Relaxed structures: CaCu2O3

In CaCu2O3, one Ca atom in 8 was replaced by Cr or Ni. All runs used one cell of 48 atoms, in which the atoms and the lattice relaxed.

Cr substituting for Ca in CaCu2O3 (Pmmn), 1 in 8, spin-polarized, relaxed in r2SCAN:
{"group": "Amm2", "cell": {"a": 9.815, "b": 8.227, "c": 14.036}, "sites": [["Ca", "2a", 0, 0, 0.2191], ["Ca", "2a", 0, 0, 0.4672], ["Ca", "2a", 0, 0, 0.7243], ["Ca", "4e", 0.5, 0.2484, 0.0323], ["Ca", "4e", 0.5, 0.2487, 0.7808], ["Cr", "2a", 0, 0, 0.9817], ["Cu", "4c", 0.3253, 0, 0.9175], ["Cu", "4c", 0.3296, 0, 0.1547], ["Cu", "4c", 0.3312, 0, 0.6548], ["Cu", "4c", 0.3352, 0, 0.4094], ["Cu", "8f", 0.1602, 0.2493, 0.8474], ["Cu", "8f", 0.1608, 0.25, 0.5833], ["O", "2b", 0.5, 0, 0.2169], ["O", "2b", 0.5, 0, 0.4749], ["O", "2b", 0.5, 0, 0.7165], ["O", "2b", 0.5, 0, 0.9696], ["O", "4c", 0.1396, 0, 0.8783], ["O", "4c", 0.1544, 0, 0.0885], ["O", "4c", 0.1584, 0, 0.5965], ["O", "4c", 0.1679, 0, 0.3458], ["O", "4d", 0, 0.2331, 0.0081], ["O", "4d", 0, 0.2489, 0.2776], ["O", "8f", 0.3279, 0.2489, 0.1505], ["O", "8f", 0.333, 0.249, 0.9041]]}

Cr substituting for Ca in CaCu2O3 (Pmmn), 1 in 8, spin-polarized, relaxed in PBEsol:
{"group": "Amm2", "cell": {"a": 9.73, "b": 8.248, "c": 13.994}, "sites": [["Ca", "2a", 0, 0, 0.2184], ["Ca", "2a", 0, 0, 0.4694], ["Ca", "2a", 0, 0, 0.725], ["Ca", "4e", 0.5, 0.2477, 0.7804], ["Ca", "4e", 0.5, 0.2489, 0.5317], ["Cr", "2a", 0, 0, 0.9802], ["Cu", "4c", 0.3257, 0, 0.9183], ["Cu", "4c", 0.3305, 0, 0.655], ["Cu", "4c", 0.3311, 0, 0.1534], ["Cu", "4c", 0.3345, 0, 0.4078], ["Cu", "8f", 0.1601, 0.2481, 0.3468], ["Cu", "8f", 0.1614, 0.2496, 0.5832], ["O", "2b", 0.5, 0, 0.2168], ["O", "2b", 0.5, 0, 0.4707], ["O", "2b", 0.5, 0, 0.7151], ["O", "2b", 0.5, 0, 0.9705], ["O", "4c", 0.1356, 0, 0.8822], ["O", "4c", 0.1538, 0, 0.0886], ["O", "4c", 0.157, 0, 0.5977], ["O", "4c", 0.1661, 0, 0.3463], ["O", "4d", 0, 0.2286, 0.0088], ["O", "4d", 0, 0.2483, 0.2769], ["O", "8f", 0.328, 0.2387, 0.1504], ["O", "8f", 0.3312, 0.238, 0.9046]]}

Cr substituting for Ca in CaCu2O3 (Pmmn), 1 in 8, spin-polarized, relaxed in HSE06 (doubtful):
{"group": "Amm2", "cell": {"a": 9.891, "b": 8.23, "c": 14.15}, "sites": [["Ca", "2a", 0, 0, 0.2227], ["Ca", "2a", 0, 0, 0.4716], ["Ca", "2a", 0, 0, 0.7229], ["Ca", "4e", 0.5, 0.2496, 0.5299], ["Ca", "4e", 0.5, 0.2497, 0.7779], ["Cr", "2a", 0, 0, 0.9857], ["Cu", "4c", 0.3266, 0, 0.9189], ["Cu", "4c", 0.3293, 0, 0.1534], ["Cu", "4c", 0.3317, 0, 0.655], ["Cu", "4c", 0.3338, 0, 0.4089], ["Cu", "8f", 0.158, 0.2474, 0.8482], ["Cu", "8f", 0.1624, 0.2497, 0.082], ["O", "2b", 0.5, 0, 0.2163], ["O", "2b", 0.5, 0, 0.4721], ["O", "2b", 0.5, 0, 0.717], ["O", "2b", 0.5, 0, 0.9738], ["O", "4c", 0.1407, 0, 0.882], ["O", "4c", 0.151, 0, 0.0917], ["O", "4c", 0.1585, 0, 0.5993], ["O", "4c", 0.1639, 0, 0.3513], ["O", "4d", 0, 0.2346, 0.0057], ["O", "4d", 0, 0.2485, 0.7755], ["O", "8f", 0.3305, 0.249, 0.1483], ["O", "8f", 0.3331, 0.2467, 0.9013]]}

Ni substituting for Ca in CaCu2O3 (Pmmn), 1 in 8, spin-polarized, relaxed in r2SCAN:
{"group": "Amm2", "cell": {"a": 9.907, "b": 8.147, "c": 14.055}, "sites": [["Ca", "2a", 0, 0, 0.2164], ["Ca", "2a", 0, 0, 0.4675], ["Ca", "2a", 0, 0, 0.7244], ["Ca", "4e", 0.5, 0.2469, 0.7821], ["Ca", "4e", 0.5, 0.2487, 0.033], ["Cu", "4c", 0.3268, 0, 0.9151], ["Cu", "4c", 0.3304, 0, 0.6543], ["Cu", "4c", 0.3316, 0, 0.1575], ["Cu", "4c", 0.335, 0, 0.4087], ["Cu", "8f", 0.1599, 0.2483, 0.8478], ["Cu", "8f", 0.1614, 0.2473, 0.0844], ["Ni", "2a", 0, 0, 0.9777], ["O", "2b", 0.5, 0, 0.2197], ["O", "2b", 0.5, 0, 0.4724], ["O", "2b", 0.5, 0, 0.7136], ["O", "2b", 0.5, 0, 0.968], ["O", "4c", 0.1475, 0, 0.8686], ["O", "4c", 0.1583, 0, 0.5967], ["O", "4c", 0.1626, 0, 0.0926], ["O", "4c", 0.167, 0, 0.347], ["O", "4d", 0, 0.2342, 0.0134], ["O", "4d", 0, 0.2471, 0.2801], ["O", "8f", 0.3281, 0.2492, 0.15], ["O", "8f", 0.3319, 0.2495, 0.9033]]}

Ni substituting for Ca in CaCu2O3 (Pmmn), 1 in 8, spin-polarized, relaxed in PBEsol (doubtful):
{"group": "Amm2", "cell": {"a": 9.831, "b": 8.116, "c": 14.037}, "sites": [["Ca", "2a", 0, 0, 0.2148], ["Ca", "2a", 0, 0, 0.4666], ["Ca", "2a", 0, 0, 0.7231], ["Ca", "4e", 0.5, 0.2459, 0.7833], ["Ca", "4e", 0.5, 0.2476, 0.0341], ["Cu", "4c", 0.3252, 0, 0.917], ["Cu", "4c", 0.3301, 0, 0.655], ["Cu", "4c", 0.332, 0, 0.1579], ["Cu", "4c", 0.3359, 0, 0.4098], ["Cu", "8f", 0.1595, 0.2478, 0.8468], ["Cu", "8f", 0.1605, 0.248, 0.0826], ["Ni", "2a", 0, 0, 0.9778], ["O", "2b", 0.5, 0, 0.2203], ["O", "2b", 0.5, 0, 0.4735], ["O", "2b", 0.5, 0, 0.7127], ["O", "2b", 0.5, 0, 0.9651], ["O", "4c", 0.1442, 0, 0.8731], ["O", "4c", 0.1574, 0, 0.5967], ["O", "4c", 0.1634, 0, 0.0919], ["O", "4c", 0.1684, 0, 0.3469], ["O", "4d", 0, 0.2305, 0.0104], ["O", "4d", 0, 0.2469, 0.2785], ["O", "8f", 0.3262, 0.2458, 0.1504], ["O", "8f", 0.3306, 0.2483, 0.4045]]}

Ni substituting for Ca in CaCu2O3 (Pmmn), 1 in 8, spin-polarized, relaxed in HSE06 (doubtful):
{"group": "Amm2", "cell": {"a": 10.03, "b": 8.12, "c": 14.231}, "sites": [["Ca", "2a", 0, 0, 0.2761], ["Ca", "2a", 0, 0, 0.5297], ["Ca", "2a", 0, 0, 0.7794], ["Ca", "4e", 0.5, 0.2472, 0.2196], ["Ca", "4e", 0.5, 0.2497, 0.4701], ["Cu", "4c", 0.3282, 0, 0.0844], ["Cu", "4c", 0.3315, 0, 0.3453], ["Cu", "4c", 0.3329, 0, 0.842], ["Cu", "4c", 0.3338, 0, 0.5917], ["Cu", "8f", 0.1588, 0.2469, 0.1534], ["Cu", "8f", 0.1624, 0.2465, 0.9166], ["Ni", "2a", 0, 0, 0.0218], ["O", "2b", 0.5, 0, 0.0299], ["O", "2b", 0.5, 0, 0.2855], ["O", "2b", 0.5, 0, 0.5306], ["O", "2b", 0.5, 0, 0.78], ["O", "4c", 0.1493, 0, 0.1282], ["O", "4c", 0.1583, 0, 0.3994], ["O", "4c", 0.1614, 0, 0.8993], ["O", "4c", 0.1636, 0, 0.6466], ["O", "4d", 0, 0.2358, 0.9872], ["O", "4d", 0, 0.25, 0.7237], ["O", "8f", 0.3304, 0.2498, 0.3535], ["O", "8f", 0.3326, 0.2487, 0.0996]]}
